Relaxed structures: NpCuPO

A uniaxial stress strained NpCuPO along [001]. Positive strain is tensile. The atoms and the rest of the lattice relaxed, so that the only stress is the imposed one.

NpCuPO (P4/nmm), +0.8% uniaxial strain along [001], spin-polarized, relaxed in r2SCAN:
{"group": "P4/nmm", "origin": 2, "cell": {"a": 3.804, "c": 8.201}, "sites": [["Cu", "2a", 0.25, 0.75, 0], ["Np", "2c", 0.25, 0.25, 0.3405], ["O", "2b", 0.25, 0.75, 0.5], ["P", "2c", 0.25, 0.25, 0.8282]]}

NpCuPO (P4/nmm), +1.6% uniaxial strain along [001], spin-polarized, relaxed in r2SCAN:
{"group": "P4/nmm", "origin": 2, "cell": {"a": 3.795, "c": 8.266}, "sites": [["Cu", "2a", 0.25, 0.75, 0], ["Np", "2c", 0.25, 0.25, 0.3408], ["O", "2b", 0.25, 0.75, 0.5], ["P", "2c", 0.25, 0.25, 0.8282]]}

NpCuPO (P4/nmm), +2.4% uniaxial strain along [001], spin-polarized, relaxed in r2SCAN:
{"group": "P4/nmm", "origin": 2, "cell": {"a": 3.787, "c": 8.331}, "sites": [["Cu", "2a", 0.25, 0.75, 0], ["Np", "2c", 0.25, 0.25, 0.3412], ["O", "2b", 0.25, 0.75, 0.5], ["P", "2c", 0.25, 0.25, 0.8282]]}

NpCuPO (P4/nmm), +2.4% uniaxial strain along [001], other dimensions held, spin-polarized, relaxed in r2SCAN:
{"group": "P4/nmm", "origin": 2, "cell": {"a": 3.813, "c": 8.331}, "sites": [["Cu", "2a", 0.25, 0.75, 0], ["Np", "2c", 0.25, 0.25, 0.3422], ["O", "2b", 0.25, 0.75, 0.5], ["P", "2c", 0.25, 0.25, 0.8289]]}
